Crystal record: V2WFe (Fm-3m)

V2WFe was modelled from V2MoFe (Fm-3m) by replacing Mo by W.

Structure relaxed by r2SCAN in our DFT code. Relaxed separately: the hybrid HSE06 (our DFT code) and PBEsol (our DFT code).

Computing times, on virtual CPUs of a shared AMD EPYC server
Method | k-points | One run
r2SCAN (our DFT code) | 11×11×11 | 19 s on 1 CPU
r2SCAN (VASP) | 11×11×11 | not given
PBEsol (our DFT code) | 11×11×11 | 15 s on 1 CPU
r2SCAN+SOC (VASP) | 11×11×11 | not given
OFR2 (VASP) | 11×11×11 | not given
r2SCAN+rVV10 (VASP) | 11×11×11 | not given
HSE06 (our DFT code) | 9×9×9 | 28 s on 4 CPUs
RPA@r2SCAN (VASP) | n/a | not given
One run is the wall time to compute the 4-atom cell from scratch, at fixed geometry with those k-points, plus any analysis of its bands, orbitals and charges, which differs between methods. The RPA's time for a cell covers about twenty starts of its program, on the primitive cell and several k-meshes, which count as one run.

The properties listed below are for a state with no moment on Fe. HSE06 tends to make a metal's bands too wide and its moments too large, so a GGA is often nearer to measurement. The density of states is a broadened average over interpolated bands, and can be 20% or more from the value at the Fermi level itself.

The crystal is cubic (Fm-3m). Its primitive cell in extended XYZ format, in Å:
4
Lattice="0 2.9622 2.9622 2.9622 0 2.9622 2.9622 2.9622 0" pbc="T T T"
V 1.481 1.481 1.481
V 4.443 4.443 4.443
Fe 2.962 2.962 2.962
W 0 0 0

Property | Method and value
Formation energy (eV/atom) | r2SCAN gives 0.028, HSE06 gives 0.219, PBEsol gives −0.106
Volume per atom (Å³) | r2SCAN gives 13.00, HSE06 gives 12.91, PBEsol gives 12.77
Bulk modulus (GPa) | r2SCAN gives 250, HSE06 gives 252, PBEsol gives 256
Density of states at E_F (states/eV per atom) | r2SCAN gives 0.39, HSE06 gives 0.21, PBEsol gives 0.61
Shear modulus (GPa) | r2SCAN gives 122, HSE06 gives 126, PBEsol gives 120
Debye temperature from elasticity (K) | r2SCAN gives 472, HSE06 gives 480, PBEsol gives 468

It has no band gap in r2SCAN, and the states at the Fermi level are mainly V d and Fe d. It has none in HSE06 either. The machine-learned potential MACE-MPA-0 disagrees on the shear modulus, giving 86 GPa.

At 0 K, PBEsol finds no imaginary vibration at the zone centre. In r2SCAN it is unstable against its elements. The RPA's numerical error is about 5 meV per atom in a crystal with a clear gap and 15 in one without, or at times three times that, so it doesn't resolve smaller differences. Its formation energies count from magnetic elements whose own energies can be 0.1 to 0.2 eV per atom off. In RPA@r2SCAN (VASP), at the r2SCAN geometry, this crystal's formation energy from the elements is −0.055 eV/atom.